Relaxed structures: Sc2AlGa3N6

In Sc2AlGa3N6 at 1.5 GPa, every N atom was replaced by P, As or Sb. Each began in the structure of Sc2AlGa3N6, and the atoms and the lattice relaxed at 1.5 GPa within its symmetry.

Sc2AlGa3P6 (Cm), at 1.5 GPa, relaxed in PBE:
{"group": "Cm", "cell": {"a": 11.44, "b": 5.163, "c": 7.561, "beta": 100.65}, "sites": [["Al", "2a", 0.0125, 0, 0.0472], ["Ga", "2a", 0.0147, 0, 0.5507], ["Ga", "2a", 0.1889, 0.5, 0.885], ["Ga", "2a", 0.1908, 0.5, 0.3841], ["P", "2a", 0.1522, 0, 0.3305], ["P", "2a", 0.1524, 0, 0.8368], ["P", "2a", 0.3211, 0.5, 0.6673], ["P", "2a", 0.3239, 0.5, 0.1644], ["P", "2a", 0.4909, 0, 0.9391], ["P", "2a", 0.4921, 0, 0.4389], ["Sc", "2a", 0.3301, 0, 0.6279], ["Sc", "2a", 0.3305, 0, 0.1283]]}

Sc2AlGa3As6 (Cm), at 1.5 GPa, relaxed in PBE:
{"group": "Cm", "cell": {"a": 11.982, "b": 5.302, "c": 7.855, "beta": 102.24}, "sites": [["Al", "2a", 0.0094, 0, 0.0362], ["As", "2a", 0.1542, 0, 0.831], ["As", "2a", 0.1567, 0, 0.3213], ["As", "2a", 0.3263, 0.5, 0.6847], ["As", "2a", 0.3296, 0.5, 0.181], ["As", "2a", 0.4883, 0, 0.4386], ["As", "2a", 0.4894, 0, 0.9346], ["Ga", "2a", 0.0114, 0, 0.5372], ["Ga", "2a", 0.1894, 0.5, 0.3945], ["Ga", "2a", 0.1902, 0.5, 0.8949], ["Sc", "2a", 0.3248, 0, 0.6234], ["Sc", "2a", 0.3302, 0, 0.1226]]}

Sc2AlGa3Sb6 (Cm), at 1.5 GPa, relaxed in PBE:
{"group": "Cm", "cell": {"a": 13.003, "b": 5.569, "c": 8.491, "beta": 103.45}, "sites": [["Al", "2a", 0.4947, 0.5, 0.0368], ["Ga", "2a", 0.0241, 0, 0.5208], ["Ga", "2a", 0.1764, 0.5, 0.4037], ["Ga", "2a", 0.2068, 0.5, 0.9057], ["Sb", "2a", 0.1492, 0, 0.8404], ["Sb", "2a", 0.1659, 0, 0.2961], ["Sb", "2a", 0.3342, 0.5, 0.2094], ["Sb", "2a", 0.3357, 0.5, 0.6874], ["Sb", "2a", 0.4755, 0, 0.4508], ["Sb", "2a", 0.4931, 0, 0.9131], ["Sc", "2a", 0.3032, 0, 0.6233], ["Sc", "2a", 0.3412, 0, 0.1124]]}
